Relaxed structures: GdTe2

Films of GdTe2 with (100) faces were cut to different thicknesses. Each has the bulk's composition, and bare surfaces. The in-plane lattice was held at the bulk's, and all atoms relaxed.

The (100) surface of GdTe2 (P4/nmm), 4.4 Å film, spin-polarized, relaxed in PBEsol:
6
Lattice="4.3855 0 0 0 8.8496 0 0 0 15.1937" pbc="T T F"
Te 0 3.886 5.854
Te 2.193 8.29 6.515
Gd 2.193 2.592 7.462
Gd 0 6.258 7.731
Te 0 0.56 8.679
Te 2.193 4.964 9.34

The (100) surface of GdTe2 (P4/nmm), 6.6 Å film, spin-polarized, relaxed in PBEsol:
9
Lattice="4.3855 0 0 0 8.8496 0 0 0 17.3873" pbc="T T F"
Te 2.193 8.67 6.351
Te 0 3.388 6.558
Gd 0 6.408 6.771
Te 0 0.027 8.694
Gd 2.193 2.558 8.694
Te 2.193 5.592 8.694
Gd 0 6.408 10.616
Te 0 3.388 10.829
Te 2.193 8.67 11.037

The (100) surface of GdTe2 (P4/nmm), 8.8 Å film, spin-polarized, relaxed in PBEsol:
12
Lattice="4.3855 0 0 0 8.8496 0 0 0 19.581" pbc="T T F"
Te 2.193 8.476 6.323
Te 0 3.347 6.394
Gd 0 6.296 7.006
Gd 2.193 2.474 8.346
Te 0 8.827 8.751
Te 2.193 5.571 8.993
Te 0 3.278 10.588
Te 2.193 0.023 10.83
Gd 0 6.376 11.235
Gd 2.193 2.553 12.575
Te 2.193 5.503 13.187
Te 0 0.374 13.258

The (100) surface of GdTe2 (P4/nmm), 11.0 Å film, spin-polarized, relaxed in PBEsol:
15
Lattice="4.3855 0 0 0 8.8496 0 0 0 21.7746" pbc="T T F"
Te 2.193 8.387 6.114
Te 0 3.356 6.563
Gd 0 6.359 6.887
Te 0 0.089 8.637
Gd 2.193 2.545 8.572
Te 2.193 5.631 8.921
Te 2.193 0.161 10.887
Te 0 3.312 10.887
Gd 0 6.6 10.887
Te 2.193 5.631 12.854
Te 0 0.089 13.138
Gd 2.193 2.545 13.203
Gd 0 6.359 14.887
Te 0 3.356 15.212
Te 2.193 8.387 15.661
